PbCdSe2 (R3m)

The starting structure is that of CdS (F-43m), with half of the Cd replaced by Pb and S replaced by Se in one ordered arrangement.

Quantum ESPRESSO relaxed the cell in LDA, with GBRV 1.5 ultrasoft LDA pseudopotentials, cutoffs of 45 Ry for the orbitals and 360 Ry for the density, and Gaussian smearing of 0.02 eV. That geometry also served for the hybrid HSE06@PBE (GPAW). A copy was also relaxed with the machine-learned potential SevenNet-l3i5.

Computing times, on virtual CPUs of a shared server
Method | k-points | One run
LDA (Quantum ESPRESSO) | 7×7×7 | 3.1 min on 2 CPUs
rSCAN (VASP) | 7×7×7 | not given
HSE06@PBE (GPAW) | 4×4×4 | not given
SevenNet-l3i5 | n/a | under 1 s on 1 CPU
One run is the wall time to compute the 4-atom cell from scratch, at fixed geometry with those k-points, plus any analysis of its bands, orbitals and charges, which differs between methods.

A machine-learned potential finds that this structure, once disturbed, distorts and gains at least 69 meV per atom. The HSE06@PBE k-mesh misses a band edge, which was reached by a step of 0.38 eV along the LDA bands. Spin-orbit coupling is left out of the properties listed below, though the crystal holds Pb. In LDA, the valence edge lies off the points of symmetry and was only roughly located, which at times puts the hole mass 10% or more off.

The crystal is trigonal (R3m). Its primitive cell in fractional coordinates:
a, b, c = 4.277, 4.277, 8.379 Å; α, β, γ = 90°, 104.78°, 120°
Se 0.7763 0.8882 0.6645
Se 0.7326 0.3663 0.0989
Cd 0.9978 0.9989 0.9966
Pb 0.9933 0.4967 0.49

At 0 K, SevenNet-l3i5 finds almost no stiffness against one strain.

Property | Method and value
Band gap (eV) | LDA gives 0.83, HSE06@PBE gives 1.42
Formation energy (eV/atom) | LDA gives −0.352, SevenNet-l3i5 gives −0.507
Volume per atom (Å³) | LDA gives 31.71, SevenNet-l3i5 gives 34.87
Harmonic-mean electron mass (m_e) | LDA gives 0.448
Harmonic-mean hole mass (m_e) | LDA gives 0.52

In LDA the gap is indirect; the valence edge is mainly Se p. RevPBE in the program VASP disagrees on the harmonic-mean electron mass, giving 0.268 m_e.